Trigonal Cu2SnTiO6 from first principles

Cu2SnTiO6 was modelled from Cu2SnGeO6 (R3; itself made from MnSnO3 by substitution) by replacing Ge by Ti.

How was it computed?
The geometry is from PBEsol (VASP, 520 eV cutoff) under symmetry constraints. Values from the machine-learned potential MACE-MPA-0 follow a separate relaxation.

Computing times, on virtual CPUs of a shared server
Method | k-points | One run
PBEsol (VASP) | 8×8×8 | 3 min on 6 CPUs
MACE-MPA-0 | n/a | under 1 s on 1 CPU
One run is the wall time to compute the 10-atom cell from scratch, at fixed geometry with those k-points, plus any analysis of its bands, orbitals and charges, which differs between methods.

A machine-learned potential finds that this structure, once disturbed, distorts and gains at least 44 meV per atom. PBEsol often misses the gap of magnetic compounds like this one. Bulk Cu2SnTiO6 was computed with parallel spins. At its relaxed geometry under PBEsol, one antiparallel start ends about 40 meV per magnetic atom higher, and no other order was tried.

What does the calculation predict?
Property | PBEsol | MACE-MPA-0
Formation energy (eV/atom) | −1.574 | −1.636
Spin moment per atom (μB) | 0.20 | n/a
Volume per atom (Å³) | 10.66 | 11.16

It has no band gap in PBEsol.

What is known of its stability?
At 0 K, MACE-MPA-0 finds it unstable against strain.

Where are the atoms?
The crystal is trigonal, R3 (No. 146, hexagonal axes), with a = 5.173 Å, c = 13.802 Å. Its sites are O 9b (0.2904, 0.2956, 0.2491), 9b (0.3452, 0.0301, 0.0863); Cu 3a (0, 0, 0.6422), 3a (0, 0, 0.3529); Ti 3a (0, 0, 0.1438); Sn 3a (0, 0, 0.8550). Ti has 6 O at 1.89 to 2.10 Å; Cu has 6 O at 2.00 to 2.23 Å; Sn has 6 O at 2.04 to 2.14 Å.